Relaxed structures: Mg2Hg2SeS3

In Mg2Hg2SeS3, one S atom in 12 (site 1 of 2) was replaced by Br or Sb. All runs used one cell of 32 atoms, in which the atoms and the lattice relaxed.

Mg2Hg2SeS3 (Fmm2), relaxed in r2SCAN (VASP):
{"group": "Fmm2", "cell": {"a": 8.328, "b": 8.357, "c": 11.542}, "sites": [["Hg", "8d", 0.244, 0, 0.2532], ["Mg", "8c", 0, 0.2412, 0.9966], ["S", "4a", 0, 0, 0.1166], ["S", "8b", 0.25, 0.25, 0.384], ["Se", "4a", 0, 0, 0.6159]]}

Br substituting for S (site 1 of 2) in Mg2Hg2SeS3 (Fmm2), 1 in 12, relaxed in r2SCAN (VASP):
{"group": "Imm2", "cell": {"a": 8.498, "b": 16.631, "c": 11.671}, "sites": [["Br", "2a", 0, 0, 0.641], ["Hg", "4d", 0, 0.1271, 0.9995], ["Hg", "4d", 0, 0.1432, 0.4555], ["Hg", "4d", 0, 0.3694, 0.0058], ["Hg", "4d", 0, 0.376, 0.5004], ["Mg", "4c", 0.238, 0.5, 0.7505], ["Mg", "4c", 0.2464, 0.5, 0.2672], ["Mg", "8e", 0.2459, 0.252, 0.2515], ["S", "2b", 0, 0.5, 0.6324], ["S", "4d", 0, 0.2484, 0.1411], ["S", "8e", 0.2354, 0.3743, 0.8625], ["S", "8e", 0.2497, 0.1266, 0.8718], ["Se", "2a", 0, 0, 0.1397], ["Se", "2b", 0, 0.5, 0.1401], ["Se", "4d", 0, 0.2443, 0.6319]]}

Br substituting for S (site 1 of 2) in Mg2Hg2SeS3 (Fmm2), 1 in 12, relaxed in PBEsol (VASP):
{"group": "Imm2", "cell": {"a": 8.464, "b": 16.61, "c": 11.558}, "sites": [["Br", "2b", 0, 0.5, 0.3629], ["Hg", "4d", 0, 0.1237, 0.5003], ["Hg", "4d", 0, 0.1304, 0.9947], ["Hg", "4d", 0, 0.3577, 0.5418], ["Hg", "4d", 0, 0.3729, 0.0009], ["Mg", "4c", 0.238, 0, 0.2495], ["Mg", "4c", 0.2467, 0, 0.7328], ["Mg", "8e", 0.2446, 0.2484, 0.748], ["S", "2a", 0, 0, 0.3695], ["S", "4d", 0, 0.2517, 0.8616], ["S", "8e", 0.2362, 0.1254, 0.1357], ["S", "8e", 0.2495, 0.3734, 0.1273], ["Se", "2a", 0, 0, 0.8618], ["Se", "2b", 0, 0.5, 0.8621], ["Se", "4d", 0, 0.2547, 0.3684]]}

Sb substituting for S (site 1 of 2) in Mg2Hg2SeS3 (Fmm2), 1 in 12, relaxed in r2SCAN (VASP):
{"group": "Imm2", "cell": {"a": 8.311, "b": 16.728, "c": 11.819}, "sites": [["Hg", "4d", 0, 0.1291, 0.4845], ["Hg", "4d", 0, 0.1309, 0.0082], ["Hg", "4d", 0, 0.3721, 0.0021], ["Hg", "4d", 0, 0.3865, 0.5221], ["Mg", "4c", 0.2276, 0, 0.7225], ["Mg", "4c", 0.2395, 0, 0.2493], ["Mg", "8e", 0.2424, 0.2462, 0.7498], ["S", "2a", 0, 0, 0.3687], ["S", "4d", 0, 0.2483, 0.8688], ["S", "8e", 0.2427, 0.1276, 0.6251], ["S", "8e", 0.2435, 0.1274, 0.1445], ["Sb", "2b", 0, 0.5, 0.3625], ["Se", "2a", 0, 0, 0.8722], ["Se", "2b", 0, 0.5, 0.8674], ["Se", "4d", 0, 0.2603, 0.3683]]}

Sb substituting for S (site 1 of 2) in Mg2Hg2SeS3 (Fmm2), 1 in 12, relaxed in PBEsol (VASP):
{"group": "Imm2", "cell": {"a": 8.272, "b": 16.681, "c": 11.73}, "sites": [["Hg", "4d", 0, 0.1145, 0.4765], ["Hg", "4d", 0, 0.1279, 0.9977], ["Hg", "4d", 0, 0.3694, 0.9923], ["Hg", "4d", 0, 0.3714, 0.5157], ["Mg", "4c", 0.2284, 0.5, 0.2783], ["Mg", "4c", 0.2396, 0.5, 0.7515], ["Mg", "8e", 0.2425, 0.2541, 0.25], ["S", "2b", 0, 0.5, 0.6304], ["S", "4d", 0, 0.2515, 0.1294], ["S", "8e", 0.2427, 0.3721, 0.3767], ["S", "8e", 0.2429, 0.3723, 0.8567], ["Sb", "2a", 0, 0, 0.6363], ["Se", "2a", 0, 0, 0.1315], ["Se", "2b", 0, 0.5, 0.1264], ["Se", "4d", 0, 0.2389, 0.6296]]}
